Relaxed structures: Y4AsSe3

One point defect at a time was put into Y4AsSe3: As vacancy; As interstitial; Y interstitial. The perfect cell has 32 atoms. Its lattice was held, and the atoms relaxed.

Y4AsSe3 (Pm-3m), relaxed in r2SCAN:
{"group": "Pm-3m", "cell": {"a": 5.772}, "sites": [["As", "1b", 0.5, 0.5, 0.5], ["Se", "3d", 0, 0, 0.5], ["Y", "1a", 0, 0, 0], ["Y", "3c", 0, 0.5, 0.5]]}

Y4AsSe3 (Pm-3m), relaxed in r2SCAN+D3(BJ):
{"group": "Pm-3m", "cell": {"a": 5.742}, "sites": [["As", "1b", 0.5, 0.5, 0.5], ["Se", "3d", 0, 0, 0.5], ["Y", "1a", 0, 0, 0], ["Y", "3c", 0, 0.5, 0.5]]}

A neutral As vacancy in Y4AsSe3 (Pm-3m), 32-atom cell, relaxed in r2SCAN:
{"group": "Im-3m", "cell": {"a": 11.545}, "sites": [["As", "6b", 0, 0, 0.5], ["Se", "24h", 0, 0.2492, 0.2492], ["Y", "8c", 0.25, 0.25, 0.25], ["Y", "12d", 0, 0.25, 0.5], ["Y", "12e", 0, 0, 0.2546]]}

A neutral As vacancy in Y4AsSe3 (Pm-3m), 32-atom cell, relaxed in PBEsol:
{"group": "Im-3m", "cell": {"a": 11.406}, "sites": [["As", "6b", 0, 0, 0.5], ["Se", "24h", 0, 0.2491, 0.2491], ["Y", "8c", 0.25, 0.25, 0.25], ["Y", "12d", 0, 0.25, 0.5], ["Y", "12e", 0, 0, 0.2548]]}

A neutral As vacancy in Y4AsSe3 (Pm-3m), 32-atom cell, relaxed in r2SCAN+D3(BJ):
{"group": "Im-3m", "cell": {"a": 11.483}, "sites": [["As", "6b", 0, 0, 0.5], ["Se", "24h", 0, 0.2492, 0.2492], ["Y", "8c", 0.25, 0.25, 0.25], ["Y", "12d", 0, 0.25, 0.5], ["Y", "12e", 0, 0, 0.2538]]}

A neutral As interstitial in Y4AsSe3 (Pm-3m), 32-atom cell, relaxed in r2SCAN:
33
Lattice="5.7724 5.7724 5.7724 -5.7724 5.7724 -5.7724 -5.7724 -5.7724 5.7724" pbc="T T T"
Y -5.744 2.841 -2.841
As -3.118 0.21 -0.21
Y -5.839 0.061 -0.061
Y -2.938 2.931 -0.05
Se -5.838 2.958 -0.053
Se -8.731 0.021 -0.021
Se -0.063 2.916 -0.019
Se -2.911 5.83 -0.031
Se -1.442 -1.402 1.402
As -8.701 -2.819 2.819
Se -5.818 0.028 2.826
Y -3.012 0.113 2.836
Y -5.809 2.926 2.765
As -2.913 2.948 2.837
Y -0.036 3.008 2.846
Se -0.065 5.825 2.814
Y 2.834 5.823 2.841
Y -5.86 -2.861 2.861
Y -8.644 0.05 2.856
Y -2.951 5.783 2.851
As -3.111 -3.021 3.021
Se 0.169 0.272 3.112
Se -5.603 2.661 5.501
Y -5.812 -5.618 5.618
Y -5.807 -0.068 5.715
Se -2.911 0.031 5.714
Y -2.871 2.916 5.722
Se -0.045 2.946 5.744
Y 2.761 2.936 5.66
Y -2.951 -2.851 5.761
Y -0.034 0.057 5.84
As -2.913 -2.837 8.597
Se -0.063 0.019 8.629

A neutral As interstitial in Y4AsSe3 (Pm-3m), 32-atom cell, relaxed in PBEsol:
33
Lattice="5.7028 5.7028 5.7028 -5.7028 5.7028 -5.7028 -5.7028 -5.7028 5.7028" pbc="T T T"
Y -5.665 2.818 -2.818
As -3.058 0.195 -0.195
Y -5.759 0.054 -0.054
Se -5.759 2.915 -0.051
Se -8.602 0.031 -0.031
Y -2.897 2.896 -0.044
Se -0.055 2.882 -0.027
Se -2.884 5.741 -0.04
Se -1.484 -1.382 1.382
Y -5.744 2.897 2.74
As -8.583 -2.794 2.794
Y -5.777 -2.82 2.82
Y -8.542 0.042 2.811
Se -5.754 0.036 2.799
Y -2.99 0.135 2.846
As -2.886 2.924 2.81
Y -0.041 2.963 2.806
Y -2.908 5.719 2.811
Y 2.806 5.746 2.807
Se -0.056 5.754 2.788
As -3.052 -2.969 2.969
Se 0.146 0.239 3.037
Se -5.557 2.666 5.464
Y -5.71 -5.565 5.565
Y 2.713 2.857 5.568
Y -2.908 -2.811 5.686
Y -5.742 -0.053 5.652
Se -2.884 0.04 5.665
Y -2.839 2.892 5.661
Se -0.051 2.904 5.667
Y -0.039 0.05 5.756
As -2.886 -2.81 8.481
Se -0.055 0.027 8.524

A neutral As interstitial in Y4AsSe3 (Pm-3m), 32-atom cell, relaxed in r2SCAN+D3(BJ):
33
Lattice="5.7417 5.7417 5.7417 -5.7417 5.7417 -5.7417 -5.7417 -5.7417 5.7417" pbc="T T T"
Y -5.711 2.831 -2.831
As -3.097 0.207 -0.207
Y -5.805 0.06 -0.06
Se -5.804 2.941 -0.054
Se -8.678 0.022 -0.022
Y -2.921 2.917 -0.048
Se -0.061 2.898 -0.021
Se -2.897 5.795 -0.033
Se -1.452 -1.395 1.395
As -8.651 -2.806 2.806
Y -5.827 -2.844 2.844
Y -8.599 0.048 2.839
Se -5.788 0.03 2.812
Y -2.998 0.118 2.832
Y -5.779 2.914 2.751
As -2.899 2.935 2.824
Y -0.038 2.99 2.828
Y -2.933 5.752 2.833
Se -0.063 5.796 2.801
Y 2.821 5.789 2.825
As -3.091 -3.003 3.003
Se 0.163 0.263 3.085
Se -5.579 2.657 5.479
Y -5.772 -5.596 5.596
Y 2.744 2.91 5.624
Y -2.933 -2.833 5.731
Y -5.777 -0.065 5.687
Se -2.897 0.033 5.688
Y -2.857 2.903 5.694
Se -0.046 2.929 5.711
Y -0.035 0.054 5.807
As -2.899 -2.824 8.549
Se -0.061 0.021 8.585

A neutral Y interstitial in Y4AsSe3 (Pm-3m), 32-atom cell, relaxed in r2SCAN:
{"group": "R3m", "cell": {"a": 16.327, "c": 9.998}, "sites": [["As", "3a", 0, 0, 0.5222], ["As", "9b", 0.1693, 0.3387, 0.8299], ["Se", "9b", 0.0865, 0.173, 0.1767], ["Se", "9b", 0.1833, 0.0916, 0.8067], ["Se", "18c", 0.0778, 0.4091, 0.1596], ["Y", "3a", 0, 0, 0.0852], ["Y", "3a", 0, 0, 0.8372], ["Y", "9b", 0.0051, 0.5026, 0.9921], ["Y", "9b", 0.092, 0.1841, 0.6497], ["Y", "9b", 0.1639, 0.0819, 0.3397], ["Y", "18c", 0.002, 0.2437, 0.994]]}

A neutral Y interstitial in Y4AsSe3 (Pm-3m), 32-atom cell, relaxed in PBEsol:
{"group": "R3m", "cell": {"a": 16.13, "c": 9.878}, "sites": [["As", "3a", 0, 0, 0.5237], ["As", "9b", 0.1697, 0.3393, 0.8306], ["Se", "9b", 0.086, 0.172, 0.1772], ["Se", "9b", 0.1833, 0.0916, 0.8059], ["Se", "18c", 0.077, 0.4084, 0.1596], ["Y", "3a", 0, 0, 0.0833], ["Y", "3a", 0, 0, 0.8331], ["Y", "9b", 0.0055, 0.5028, 0.9917], ["Y", "9b", 0.0928, 0.1856, 0.6491], ["Y", "9b", 0.1647, 0.0823, 0.3413], ["Y", "18c", 0.002, 0.2437, 0.9942]]}

A neutral Y interstitial in Y4AsSe3 (Pm-3m), 32-atom cell, relaxed in r2SCAN+D3(BJ):
{"group": "R3m", "cell": {"a": 16.24, "c": 9.945}, "sites": [["As", "3a", 0, 0, 0.5213], ["As", "9b", 0.1693, 0.3386, 0.83], ["Se", "9b", 0.0865, 0.173, 0.1768], ["Se", "9b", 0.1832, 0.0916, 0.8063], ["Se", "18c", 0.0776, 0.4089, 0.1596], ["Y", "3a", 0, 0, 0.0854], ["Y", "3a", 0, 0, 0.8382], ["Y", "9b", 0.0051, 0.5026, 0.992], ["Y", "9b", 0.0919, 0.1838, 0.6498], ["Y", "9b", 0.1642, 0.0821, 0.3398], ["Y", "18c", 0.0019, 0.2434, 0.9939]]}
